Relaxed structures: Mo3Fe3Al2C2

One point defect at a time was put into Mo3Fe3Al2C2: Mo-on-Fe antisite (10-fold site); Al-on-Mo antisite (site 1 of 2). The perfect cell has 30 atoms. Its lattice was held, and the atoms relaxed.

A neutral Mo-on-Fe antisite (10-fold site) in Mo3Fe3Al2C2 (P-4m2), 30-atom cell, spin-polarized, relaxed in PBE:
{"group": "C222", "cell": {"a": 5.659, "b": 16.977, "c": 7.914}, "sites": [["Al", "2a", 0, 0, 0], ["Al", "2d", 0, 0, 0.5], ["Al", "4g", 0, 0.3334, 0], ["Al", "4h", 0, 0.3333, 0.5], ["C", "4j", 0, 0.5, 0.2495], ["C", "8l", 0.0016, 0.1674, 0.7379], ["Fe", "4h", 0, 0.1675, 0.5], ["Fe", "4k", 0.25, 0.25, 0.7272], ["Fe", "8l", 0.2439, 0.084, 0.2575], ["Mo", "2b", 0, 0.5, 0], ["Mo", "2c", 0, 0.5, 0.5], ["Mo", "4g", 0, 0.1697, 0], ["Mo", "4k", 0.25, 0.25, 0.259], ["Mo", "8l", 0.2487, 0.4157, 0.7463]]}

A neutral Al-on-Mo antisite (site 1 of 2) in Mo3Fe3Al2C2 (P-4m2), 30-atom cell, spin-polarized, relaxed in PBE:
{"group": "C222", "cell": {"a": 5.659, "b": 16.977, "c": 7.914}, "sites": [["Al", "2a", 0, 0, 0], ["Al", "2b", 0, 0.5, 0], ["Al", "2d", 0, 0, 0.5], ["Al", "4g", 0, 0.3297, 0], ["Al", "4h", 0, 0.3319, 0.5], ["C", "4j", 0, 0.5, 0.2552], ["C", "8l", 0.0002, 0.1665, 0.7374], ["Fe", "2c", 0, 0.5, 0.5], ["Fe", "4h", 0, 0.17, 0.5], ["Fe", "4k", 0.25, 0.25, 0.7317], ["Fe", "8l", 0.2472, 0.4167, 0.2699], ["Mo", "4g", 0, 0.1613, 0], ["Mo", "4k", 0.25, 0.25, 0.2472], ["Mo", "8l", 0.2498, 0.0828, 0.7389]]}
